Trigonal Ga8P3Sb5 from first principles

Ga8P3Sb5 was modelled from Ga8As3Sb5 (P3m1; itself made from GaSb by substitution) by replacing As by P.

The geometry is from r2SCAN (VASP, 520 eV cutoff) under symmetry constraints. Values from PBEsol (VASP) and the machine-learned potential PET-OMAD-S follow a separate relaxation.

Computing times, on virtual CPUs of a shared Intel Xeon server
Method | k-points | One run
r2SCAN (VASP) | 10×10×1 | 3.4 min on 8 CPUs
PBEsol (VASP) | 10×10×1 | 3.2 min on 4 CPUs
mTASK (VASP) | 10×10×1 | 18 min on 4 CPUs
HSE06 (VASP) | 5×5×1 | 26 min on 16 CPUs
PET-OMAD-S | n/a | under 1 s on 1 CPU
One run is the wall time to compute the 16-atom cell from scratch, at fixed geometry with those k-points, plus any analysis of its bands, orbitals and charges, which differs between methods.

The formation energy's elemental references include orthorhombic P.

The crystal is trigonal (P3m1). Its primitive cell in extended XYZ format, in Å:
16
Lattice="2.0739 3.5922 0 2.0739 -3.5922 0 0 0 -27.4149" pbc="T T T"
Ga 2.074 1.197 -3.19
Ga 2.074 -1.197 -0.109
Ga 2.074 1.197 -9.907
Ga 2.074 -1.197 -6.837
Ga 2.074 1.197 -17.182
Ga 2.074 -1.197 -13.554
Ga 2.074 1.197 -24.447
Ga 2.074 -1.197 -20.811
P 2.074 -1.197 -2.494
P 2.074 -1.197 -9.213
P 2.074 1.197 -26.815
Sb 2.074 1.197 -5.848
Sb 2.074 1.197 -12.576
Sb 2.074 1.197 -19.827
Sb 2.074 -1.197 -16.202
Sb 2.074 -1.197 -23.449

At 0 K, PET-OMAD-S finds no imaginary vibration in a supercell of 64 atoms.

Formation energy (eV/atom): r2SCAN gives −0.247, PBEsol gives −0.144, PET-OMAD-S gives −0.159
Volume per atom (Å³): r2SCAN gives 25.53, PBEsol gives 25.27, PET-OMAD-S gives 25.15
Bulk modulus (GPa): PET-OMAD-S gives 57

It has no band gap in r2SCAN.